Relaxed structures: Ag2HgSiS2Se2

In Ag2HgSiS2Se2, every Ag atom was replaced by Li or Au. Each began in the structure of Ag2HgSiS2Se2, and the atoms and the lattice relaxed within its symmetry.

Ag2HgSiS2Se2 (C2), relaxed in vdW-DF2 (VASP):
{"group": "C2", "cell": {"a": 13.324, "b": 5.99, "c": 6.021, "beta": 115.82}, "sites": [["Ag", "4c", 0.2471, 0.9726, 0.2873], ["Hg", "2a", 0, 0.5494, 0], ["S", "4c", 0.1042, 0.2199, 0.3772], ["Se", "4c", 0.1262, 0.794, 0.8212], ["Si", "2b", 0, 0.0278, 0.5]]}

Ag2HgSiS2Se2 (C2), relaxed in B3LYP+SOC (our DFT code):
{"group": "C2", "cell": {"a": 13.378, "b": 5.802, "c": 5.81, "beta": 115.06}, "sites": [["Ag", "4c", 0.2496, 0.9949, 0.2799], ["Hg", "2a", 0, 0.5163, 0], ["S", "4c", 0.1061, 0.2225, 0.3862], ["Se", "4c", 0.1184, 0.7896, 0.8305], ["Si", "2b", 0, 0.02, 0.5]]}

Ag2HgSiS2Se2 (C2), relaxed in rev-vdW-DF2 (CP2K):
{"group": "C2", "cell": {"a": 12.816, "b": 5.741, "c": 5.821, "beta": 115.88}, "sites": [["Ag", "4c", 0.2418, 0.9548, 0.2914], ["Hg", "2a", 0, 0.5708, 0], ["S", "4c", 0.1028, 0.2285, 0.3611], ["Se", "4c", 0.1321, 0.7901, 0.8176], ["Si", "2b", 0, 0.0326, 0.5]]}

Li2HgSiS2Se2 (C2), relaxed in PBEsol (our DFT code):
{"group": "C2", "cell": {"a": 12.427, "b": 5.583, "c": 5.568, "beta": 115.7}, "sites": [["Hg", "2a", 0, 0.5123, 0], ["Li", "4c", 0.2494, 0.9944, 0.279], ["S", "4c", 0.1168, 0.2259, 0.3927], ["Se", "4c", 0.1303, 0.7889, 0.8422], ["Si", "2b", 0, 0.0195, 0.5]]}

Li2HgSiS2Se2 (C2), relaxed in HSE06 (our DFT code):
{"group": "C2", "cell": {"a": 12.516, "b": 5.621, "c": 5.607, "beta": 115.75}, "sites": [["Hg", "2a", 0, 0.5091, 0], ["Li", "4c", 0.2496, 0.9971, 0.277], ["S", "4c", 0.1162, 0.2242, 0.3955], ["Se", "4c", 0.1279, 0.7898, 0.8408], ["Si", "2b", 0, 0.0189, 0.5]]}

Li2HgSiS2Se2 (C2), relaxed in B3LYP+SOC (our DFT code):
{"group": "C2", "cell": {"a": 12.639, "b": 5.705, "c": 5.695, "beta": 115.93}, "sites": [["Hg", "2a", 0, 0.5099, 0], ["Li", "4c", 0.2497, 0.9978, 0.2764], ["S", "4c", 0.1165, 0.2225, 0.3978], ["Se", "4c", 0.1277, 0.7904, 0.8402], ["Si", "2b", 0, 0.0191, 0.5]]}

Li2HgSiS2Se2 (C2), relaxed in rev-vdW-DF2 (CP2K):
{"group": "C2", "cell": {"a": 12.388, "b": 5.699, "c": 5.678, "beta": 116.42}, "sites": [["Hg", "2a", 0, 0.5136, 0], ["Li", "4c", 0.2495, 0.9943, 0.2788], ["S", "4c", 0.1186, 0.223, 0.3973], ["Se", "4c", 0.133, 0.7908, 0.8429], ["Si", "2b", 0, 0.0203, 0.5]]}

Au2HgSiS2Se2 (C2), relaxed in PBEsol (our DFT code):
{"group": "C2", "cell": {"a": 11.814, "b": 5.828, "c": 6.297, "beta": 119.4}, "sites": [["Au", "4c", 0.2413, 0.4586, 0.5685], ["Hg", "2a", 0, 0.7285, 0], ["S", "4c", 0.0799, 0.1998, 0.326], ["Se", "4c", 0.1481, 0.7615, 0.8179], ["Si", "2b", 0, 0.9819, 0.5]]}

Au2HgSiS2Se2 (C2), relaxed in vdW-DF2 (VASP):
{"group": "C2", "cell": {"a": 12.442, "b": 6.312, "c": 6.671, "beta": 118.73}, "sites": [["Au", "4c", 0.2404, 0.4467, 0.5592], ["Hg", "2a", 0, 0.7311, 0], ["S", "4c", 0.0866, 0.1871, 0.3416], ["Se", "4c", 0.1411, 0.7809, 0.8085], ["Si", "2b", 0, 0.9897, 0.5]]}

Au2HgSiS2Se2 (C2), relaxed in HSE06 (our DFT code):
{"group": "C2", "cell": {"a": 12.229, "b": 6.155, "c": 6.725, "beta": 113.46}, "sites": [["Au", "4c", 0.2422, 0.4303, 0.547], ["Hg", "2a", 0, 0.7807, 0], ["S", "4c", 0.0988, 0.1766, 0.3558], ["Se", "4c", 0.1254, 0.7857, 0.7862], ["Si", "2b", 0, 0.9844, 0.5]]}

Au2HgSiS2Se2 (C2), relaxed in rev-vdW-DF2 (CP2K):
{"group": "C2", "cell": {"a": 11.824, "b": 5.949, "c": 6.362, "beta": 121.19}, "sites": [["Au", "4c", 0.2398, 0.4624, 0.5711], ["Hg", "2a", 0, 0.7144, 0], ["S", "4c", 0.0748, 0.1999, 0.3207], ["Se", "4c", 0.154, 0.7631, 0.8232], ["Si", "2b", 0, 0.9852, 0.5]]}

Au2HgSiS2Se2 (C2), held on the lattice of Ag2HgSiS2Se2, relaxed in r2SCAN (our DFT code):
{"group": "C2", "cell": {"a": 13.004, "b": 5.685, "c": 5.723, "beta": 115.37}, "sites": [["Au", "4c", 0.2447, 0.4585, 0.5688], ["Hg", "2a", 0, 0.6656, 0], ["S", "4c", 0.0923, 0.2033, 0.3295], ["Se", "4c", 0.1354, 0.7796, 0.8144], ["Si", "2b", 0, 0.0017, 0.5]]}

Au2HgSiS2Se2 (C2), held on the lattice of Ag2HgSiS2Se2, relaxed in PBEsol (our DFT code):
{"group": "C2", "cell": {"a": 12.795, "b": 5.654, "c": 5.693, "beta": 115.77}, "sites": [["Au", "4c", 0.2424, 0.4644, 0.5747], ["Hg", "2a", 0, 0.661, 0], ["S", "4c", 0.0914, 0.2046, 0.3241], ["Se", "4c", 0.14, 0.7761, 0.8189], ["Si", "2b", 0, 0.999, 0.5]]}

Au2HgSiS2Se2 (C2), held on the lattice of Ag2HgSiS2Se2, relaxed in HSE06 (our DFT code):
{"group": "C2", "cell": {"a": 13.144, "b": 5.696, "c": 5.706, "beta": 115.06}, "sites": [["Au", "4c", 0.2453, 0.4587, 0.5743], ["Hg", "2a", 0, 0.66, 0], ["S", "4c", 0.0944, 0.2032, 0.3345], ["Se", "4c", 0.1324, 0.7814, 0.8134], ["Si", "2b", 0, 0.0039, 0.5]]}

Au2HgSiS2Se2 (C2), held on the lattice of Ag2HgSiS2Se2, relaxed in B3LYP+SOC (our DFT code):
{"group": "C2", "cell": {"a": 13.378, "b": 5.803, "c": 5.809, "beta": 115.06}, "sites": [["Au", "4c", 0.2466, 0.4538, 0.5701], ["Hg", "2a", 0, 0.67, 0], ["S", "4c", 0.0957, 0.2007, 0.3399], ["Se", "4c", 0.1295, 0.7833, 0.8108], ["Si", "2b", 0, 0.0049, 0.5]]}

Au2HgSiS2Se2 (C2), held on the lattice of Ag2HgSiS2Se2, relaxed in rev-vdW-DF2 (CP2K):
{"group": "C2", "cell": {"a": 12.816, "b": 5.741, "c": 5.824, "beta": 115.91}, "sites": [["Au", "4c", 0.2406, 0.4631, 0.5733], ["Hg", "2a", 0, 0.6625, 0], ["S", "4c", 0.089, 0.2014, 0.3206], ["Se", "4c", 0.1425, 0.7798, 0.8174], ["Si", "2b", 0, 0.9991, 0.5]]}
